Relaxed structures: YAs

In YAs, one As atom in 16 was replaced by Si or P. All runs used one cell of 32 atoms, in which the atoms and the lattice relaxed.

Si substituting for As in YAs (Fm-3m), 1 in 16, relaxed in r2SCAN (VASP):
{"group": "Im-3m", "cell": {"a": 11.652}, "sites": [["As", "6b", 0, 0, 0.5], ["As", "24h", 0, 0.2504, 0.2504], ["Si", "2a", 0, 0, 0], ["Y", "8c", 0.25, 0.25, 0.25], ["Y", "12d", 0, 0.25, 0.5], ["Y", "12e", 0, 0, 0.2491]]}

Si substituting for As in YAs (Fm-3m), 1 in 16, relaxed in PBEsol (Quantum ESPRESSO):
{"group": "Im-3m", "cell": {"a": 11.499}, "sites": [["As", "6b", 0, 0, 0.5], ["As", "24h", 0, 0.2502, 0.2502], ["Si", "2a", 0, 0, 0], ["Y", "8c", 0.25, 0.25, 0.25], ["Y", "12d", 0, 0.25, 0.5], ["Y", "12e", 0, 0, 0.2498]]}

P substituting for As in YAs (Fm-3m), 1 in 16, relaxed in r2SCAN (VASP):
{"group": "Im-3m", "cell": {"a": 11.632}, "sites": [["As", "6b", 0, 0, 0.5], ["As", "24h", 0, 0.2498, 0.2498], ["P", "2a", 0, 0, 0], ["Y", "8c", 0.25, 0.25, 0.25], ["Y", "12d", 0, 0.25, 0.5], ["Y", "12e", 0, 0, 0.2474]]}

P substituting for As in YAs (Fm-3m), 1 in 16, relaxed in PBEsol (Quantum ESPRESSO):
{"group": "Im-3m", "cell": {"a": 11.484}, "sites": [["As", "6b", 0, 0, 0.5], ["As", "24h", 0, 0.2498, 0.2498], ["P", "2a", 0, 0, 0], ["Y", "8c", 0.25, 0.25, 0.25], ["Y", "12d", 0, 0.25, 0.5], ["Y", "12e", 0, 0, 0.2471]]}
